Computed properties of Cu2VCl6 (R3)

This crystal was modelled from Cu2MoCl6 (R3) by replacing Mo by V.

Method
r2SCAN+D3(BJ): meta-GGA DFT (VASP), gave the structure
rev-vdW-DF2: plane-wave DFT (VASP), relaxed for itself

Computing times, on virtual CPUs of a shared Intel Xeon server
Method | k-points | One run
r2SCAN+D3(BJ) (VASP) | 6×6×6 | not given
r2SCAN+D3(BJ) (GPAW) | 6×6×6 | 9.3 min on 8 CPUs
rev-vdW-DF2 (VASP) | 6×6×6 | not given
One run is the wall time to compute the 9-atom cell from scratch, at fixed geometry with those k-points, plus any analysis of its bands, orbitals and charges, which differs between methods.

r2SCAN+D3(BJ) often misses the gap of magnetic compounds like this one. The spins were started parallel, and another order may lie lower.

Structure
The crystal is trigonal (R3). Its primitive cell in fractional coordinates:
a, b, c = 6.734, 6.734, 6.734 Å; α, β, γ = 54.58°, 54.58°, 54.58°
Cl 0.2149 0.8335 0.5018
Cl 0.8335 0.5018 0.2149
Cl 0.5018 0.2149 0.8335
Cl 0.377 0.6673 0.9889
Cl 0.6673 0.9889 0.377
Cl 0.9889 0.377 0.6673
Cu 0.0109 0.0109 0.0109
Cu 0.8446 0.8446 0.8446
V 0.5961 0.5961 0.5961

V has 6 Cl at 2.35 Å; Cu has 3 Cl at 2.19 to 2.21 Å.

Properties
Property | Method and value
Formation energy (eV/atom) | r2SCAN+D3(BJ) gives −1.070, rev-vdW-DF2 gives −0.976
Spin moment per atom (μB) | r2SCAN+D3(BJ) gives 0.11, rev-vdW-DF2 gives 0.11
Volume per atom (Å³) | r2SCAN+D3(BJ) gives 20.96, rev-vdW-DF2 gives 21.11

It has no band gap in r2SCAN+D3(BJ). PBEsol+DMFT in the program w2dynamics has no result, as its moments came out too far above those with which the cell was relaxed.